Tetragonal PrCr9Ge4 from first principles

The starting structure is that of NdCo9Si4 (I4/mcm), with Nd replaced by Pr, Co replaced by Cr, and Si replaced by Ge.

VASP relaxed the atoms and the lattice in PBE, with PBE PAW potentials (Cr_pv, Ge_d, Pr_3), a 520 eV cutoff, Gaussian smearing of 0.1 eV and 5×5×5 k-points along the computed cell's own vectors. The spins are collinear and spin–orbit coupling is left out, so no moment has an orbital part. An atom's moment is the part within a sphere round it, so the atoms' moments needn't add up to the cell's.

Computing times, on virtual CPUs of a shared Intel Xeon server
Method | k-points | Work | Runs | Total CPU time
PBE (VASP) | 5×5×5 | 1 cell of 28 atoms, relaxed | 3 | 5.7 h
A total includes any relaxation, mostly from another method's geometry, and further runs for band edges, spin states, other properties or references, whose cells and meshes can differ.

The 4f electrons of Pr are frozen in the core, as in Pr³⁺, so no computed moment includes theirs. By Hund's rules the free ion has 3.2 μB, from spin and orbit together, and a crystal's field can lower that. The PBE formation energy is against the pure elements, each relaxed by the same method, and has no fitted corrections. In a test on known compounds, such values lay typically 0.05 eV per atom from measured enthalpies, and over 0.18 in one case of ten. It doesn't show whether the crystal is stable against other compounds.

The crystal is tetragonal, I4/mcm (No. 140), with a = 8.170 Å, c = 12.007 Å. These and the sites are of the conventional cell, and the computed one has 28 atoms.

Element | Site | Position | Spin moment in PBE, without the 4f electrons of Pr (μB)
Cr | 16l | 0.1049, 0.3951, 0.1709 | 0.00
Cr | 16k | 0.0575, 0.1935, 0 | 0.00
Cr | 4d | 0, 1/2, 0 | 0.00
Ge | 16l | 0.3130, 0.1870, 0.1291 | 0.00
Pr | 4a | 0, 0, 1/4 | 0.00

Net spin moment of the 28-atom cell, without the 4f electrons of Pr: PBE gives 0.00 μB
Formation energy: PBE gives −0.055 eV/atom
Volume: PBE gives 14.31 Å³ per atom

In PBE the state given has no atom with a moment of 0.1 μB or more, and no gap or one of under 0.1 eV. Its spins started with sizes of 3 μB on Cr. The crystal was relaxed from a start with parallel spins. No antiparallel start was tried, and one might keep its moments. The relaxation kept the symmetry of the atoms and their starting spins. Any distortions of under 0.02 Å were then averaged out.